CsBeCrF6 (P21/m)

The starting structure is that of RbBeYF6 (P21/m), with Y replaced by Cr, and Rb replaced by Cs.

Method
VASP relaxed the atoms and the lattice in PBE+U, with PBE PAW potentials (Be, F, Cr_pv, Cs_sv), a 520 eV cutoff, Gaussian smearing of 0.05 eV, U = 3.7 eV on Cr d and 3×4×4 k-points along the computed cell's own vectors. r2SCAN was run once at that geometry, with no U, from the same starting spins. Its potential for Cr has the 3p shell in the core. The spins are collinear and spin–orbit coupling is left out, so no moment has an orbital part. An atom's moment is the part within a sphere round it, so the atoms' moments needn't add up to the cell's. In a test, such moments on V to Ni lay typically 0.2 to 0.4 μB from measured ordered moments. In a test, a search of spin orders like the one below ended with antiparallel spins for three in four known antiferromagnets, and with parallel ones for seven in eight ferromagnets.

Computing times, on virtual CPUs of a shared Intel Xeon server
Method | k-points | Work | Runs | Total CPU time
PBE+U (VASP) | 3×4×4 | 1 cell of 18 atoms, relaxed | 10 | 3.8 h
r2SCAN (VASP) | 3×4×4 | 1 cell of 18 atoms, fixed geometry | 1 | 62 min
A total includes any relaxation, mostly from another method's geometry, and further runs for band edges, spin states, other properties or references, whose cells and meshes can differ.

A machine-learned potential finds that the relaxed structure, once disturbed, distorts and gains about 47 meV per atom or more. The atoms moved far, or the cell changed much in shape, as it relaxed. So its bonds may not be those of the starting structure. The PBE+U formation energy is against the pure elements, each relaxed by the same method but with no U on Cr. It includes the fitted corrections of Wang et al. (2021) that the Materials Project uses: −0.462 eV for each F and −1.999 eV for each Cr. In a test on known compounds, such values lay typically 0.05 eV per atom from measured enthalpies, and over 0.18 in one case of ten. It doesn't show whether the crystal is stable against other compounds.

Structure
The crystal is monoclinic (P21/m). Its 18-atom cell in extended XYZ format, in Å:
18
Lattice="8.9862 0 0.5273 0 5.2396 0 -3.3443 0 5.9035" pbc="T T T"
Be 4.556 1.31 3.542
Be 1.086 3.93 2.889
F 4.961 2.598 2.684
F 0.68 2.641 3.747
F 0.68 5.218 3.747
F 4.961 0.022 2.684
F 3.02 1.31 3.821
F 2.622 3.93 2.61
F 2.37 2.659 6.065
F 3.272 2.58 0.365
F 3.272 0.04 0.365
F 2.37 5.2 6.065
F 5.426 1.31 4.805
F 0.216 3.93 1.626
Cr 1.492 1.31 5.037
Cr 4.15 3.93 1.393
Cs 7.832 1.31 1.784
Cs -2.19 3.93 4.647

Spin moments in μB, in the same order of atoms:
PBE+U: 0.00 0.00 0.00 0.00 0.00 0.00 0.00 0.00 −0.01 0.01 0.01 −0.01 0.00 0.00 2.91 −2.91 0.00 0.00
r2SCAN: 0.00 0.00 0.00 0.00 0.00 0.00 0.00 0.00 0.00 0.00 0.00 0.00 0.00 0.00 2.86 −2.86 0.00 0.00

Results
Property | Method and value
Net spin moment of the 18-atom cell | PBE+U gives 0.00 μB, r2SCAN gives 0.00 μB
Formation energy | PBE+U gives −3.181 eV/atom
Volume | PBE+U gives 15.96 Å³ per atom

In PBE+U the state given has antiparallel spins that cancel, and a gap at the computed k-points. Its spins started with sizes of 4 μB on Cr. The crystal was first relaxed from a start with parallel spins, and one other pattern of signs was then tried at that geometry. That lay 4 meV per atom of Cr below the first state, so it was relaxed in its turn and is the one given. The first had parallel spins, with a net moment of 6.00 μB for this cell. So small a difference leaves the true order open. The relaxation kept the symmetry of the atoms and their starting spins. Any distortions of under 0.02 Å were then averaged out.